TiFe15Al4 (P4/mmm)

The starting structure is that of VNi15Al4 (P4/mmm), with Ni replaced by Fe, and V replaced by Ti.

VASP relaxed the atoms and the lattice in PBE, with PBE PAW potentials (Al, Ti_pv, Fe_pv), a 520 eV cutoff, Gaussian smearing of 0.1 eV and 7×7×2 k-points along the computed cell's own vectors. The spins are collinear and spin–orbit coupling is left out, so no moment has an orbital part. An atom's moment is the part within a sphere round it, so the atoms' moments needn't add up to the cell's. In a test, such moments on V to Ni lay typically 0.2 to 0.4 μB from measured ordered moments.

Computing times, on virtual CPUs of a shared server
Method | k-points | Work | Runs | Total CPU time
PBE (VASP) | 7×7×2 | 1 cell of 20 atoms, relaxed | 3 | 2.3 h
A total includes any relaxation, mostly from another method's geometry, and further runs for band edges, spin states, other properties or references, whose cells and meshes can differ.

The PBE formation energy is against the pure elements, each relaxed by the same method, and has no fitted corrections. In a test on known compounds, such values lay typically 0.05 eV per atom from measured enthalpies, and over 0.18 in one case of ten. It doesn't show whether the crystal is stable against other compounds.

The crystal is tetragonal (P4/mmm). Its 20-atom cell in extended XYZ format, in Å:
20
Lattice="3.6012 0 0 0 3.6012 0 0 0 18.8192" pbc="T T T"
Al 0 0 3.824
Al 0 0 7.544
Al 0 0 11.276
Al 0 0 14.995
Ti 0 0 0
Fe 1.801 1.801 0
Fe 1.801 1.801 3.843
Fe 1.801 1.801 7.54
Fe 1.801 1.801 11.279
Fe 1.801 1.801 14.976
Fe 1.801 0 1.981
Fe 1.801 0 5.68
Fe 1.801 0 9.41
Fe 1.801 0 13.14
Fe 1.801 0 16.838
Fe 0 1.801 1.981
Fe 0 1.801 5.68
Fe 0 1.801 9.41
Fe 0 1.801 13.14
Fe 0 1.801 16.838

Spin moments in μB, in the same order of atoms:
PBE: −0.08 −0.08 −0.08 −0.08 −0.77 2.12 2.27 2.33 2.33 2.27 2.30 2.34 2.36 2.34 2.30 2.30 2.34 2.36 2.34 2.30

Net spin moment of the 20-atom cell: PBE gives 32.88 μB
Formation energy: PBE gives −0.179 eV/atom
Volume: PBE gives 12.20 Å³ per atom

In PBE the state given has antiparallel spins that don't cancel, and no gap or one of under 0.1 eV. Its spins started with sizes of 3 μB on Fe. The crystal was relaxed from a start with parallel spins. No other order was tried, so the true one is left open. The relaxation kept the symmetry of the atoms and their starting spins. Any distortions of under 0.02 Å were then averaged out.